Relaxed structures: Ga2AlN3

In Ga2AlN3, every Ga atom was replaced by B or In. Each began in the structure of Ga2AlN3, and the atoms and the lattice relaxed within its symmetry.

Ga2AlN3 (Imm2), relaxed in PBEsol (VASP):
{"group": "Imm2", "cell": {"a": 3.153, "b": 9.456, "c": 4.452}, "sites": [["Al", "2a", 0, 0, 0.0008], ["Ga", "4d", 0, 0.3341, 0.9997], ["N", "2b", 0, 0.5, 0.7381], ["N", "4d", 0, 0.163, 0.7558]]}

B2AlN3 (Imm2), relaxed in PBEsol (VASP):
{"group": "Imm2", "cell": {"a": 2.716, "b": 8.175, "c": 3.916}, "sites": [["Al", "2a", 0, 0, 0.9992], ["B", "4d", 0, 0.3293, 0.0051], ["N", "2b", 0, 0.5, 0.1875], ["N", "4d", 0, 0.1867, 0.2766]]}

In2AlN3 (Imm2), relaxed in PBEsol (VASP):
{"group": "Imm2", "cell": {"a": 3.359, "b": 10.157, "c": 4.787}, "sites": [["Al", "2a", 0, 0, 0.0012], ["In", "4d", 0, 0.3368, 0.0017], ["N", "2b", 0, 0.5, 0.2952], ["N", "4d", 0, 0.1528, 0.2251]]}

In2AlN3 (Imm2), relaxed in LDA (SIESTA):
{"group": "Imm2", "cell": {"a": 3.344, "b": 10.111, "c": 4.76}, "sites": [["Al", "2a", 0, 0, 0.0007], ["In", "4d", 0, 0.3371, 0.0019], ["N", "2b", 0, 0.5, 0.2968], ["N", "4d", 0, 0.1524, 0.2244]]}

In2AlN3 (Imm2), held on the lattice of Ga2AlN3, relaxed in PBEsol (VASP):
{"group": "Imm2", "cell": {"a": 3.153, "b": 9.456, "c": 4.452}, "sites": [["Al", "2a", 0, 0, 0.9959], ["In", "4d", 0, 0.3377, 0.0031], ["N", "2b", 0, 0.5, 0.3004], ["N", "4d", 0, 0.1524, 0.2237]]}

In2AlN3 (Imm2), held on the lattice of Ga2AlN3, relaxed in LDA (SIESTA):
{"group": "Imm2", "cell": {"a": 3.132, "b": 9.395, "c": 4.421}, "sites": [["Al", "2a", 0, 0, 0.0045], ["In", "4d", 0, 0.3379, 0.9967], ["N", "2b", 0, 0.5, 0.6978], ["N", "4d", 0, 0.152, 0.7772]]}
